Nb4Mo3Ni (Pmmm)

Nb4Mo3Ni was derived from Nb4Mo3Ru (Pmmm) by replacing Ru by Ni.

r2SCAN: meta-GGA DFT, gave the structure
HSE06: hybrid DFT, relaxed for itself
PBEsol: plane-wave DFT, relaxed for itself

Computing times, on virtual CPUs of a shared AMD EPYC server
Method | k-points | One run
r2SCAN | 12×8×4 | 80 s on 1 CPU
PBEsol | 12×8×4 | 62 s on 1 CPU
r2SCAN (second run) | 12×8×4 | 55 s on 1 CPU
HSE06 | 10×7×3 | 88 s on 4 CPUs
PBEsol+DMFT (w2dynamics) | 12×8×4 | not given
One run is the wall time to compute the 8-atom cell from scratch, at fixed geometry with those k-points, plus any analysis of its bands, orbitals and charges, which differs between methods. DMFT's k-points and times are for primitive cells, which can have fewer atoms, and one run covers its bands and all the iterations of its loop.

The properties listed below are for a state with no moment on Ni. HSE06 tends to make a metal's bands too wide and its moments too large, so a GGA is often nearer to measurement. The density of states is a broadened average over interpolated bands, and can be 20% or more from the value at the Fermi level itself.

Property | r2SCAN | HSE06 | PBEsol
Formation energy (eV/atom) | −0.090 | −0.089 | −0.089
Volume per atom (Å³) | 16.17 | 15.97 | 15.81
Bulk modulus (GPa) | n/a | 223 | 223
Density of states at E_F (states/eV per atom) | 0.89 | 0.67 | 0.93
Shear modulus (GPa) | n/a | n/a | 75
Debye temperature from elasticity (K) | n/a | n/a | 377

It has no band gap in r2SCAN, and the states at the Fermi level are mainly Nb d and Mo d. It has none in HSE06 either. Dynamical mean-field theory (PBEsol+DMFT in w2dynamics; U = 3.2 eV and J = 0.53 eV on Mo d; U = 3 eV and J = 0.48 eV on Nb d; U = 8.5 eV and J = 0.93 eV on Ni d) describes the paramagnet at 600 K. Such results depend on U and J. The paramagnet is a Fermi liquid. It has a mass enhancement of 1.2 and no large unscreened d moment.

At 0 K, r2SCAN finds no imaginary vibration at the zone centre, though the machine-learned potential MACE-MPA-0 finds it unstable, with imaginary vibration in a supercell of 64 atoms (down to 79i cm⁻¹).

The crystal is orthorhombic (Pmmm). Its primitive cell in JSON:
{"lattice_angstrom": [[3.2269, 0.0, 0.0], [0.0, 4.4966, 0.0], [0.0, 0.0, 8.9135]], "species": ["Nb", "Nb", "Nb", "Nb", "Mo", "Mo", "Mo", "Ni"], "fractional": [[0.0, 0.0, 0.0], [0.0, 0.0, 0.5], [0.0, 0.5, 0.2536], [0.0, 0.5, 0.7464], [0.5, 0.5, 0.0], [0.5, 0.0, 0.2591], [0.5, 0.0, 0.7409], [0.5, 0.5, 0.5]]}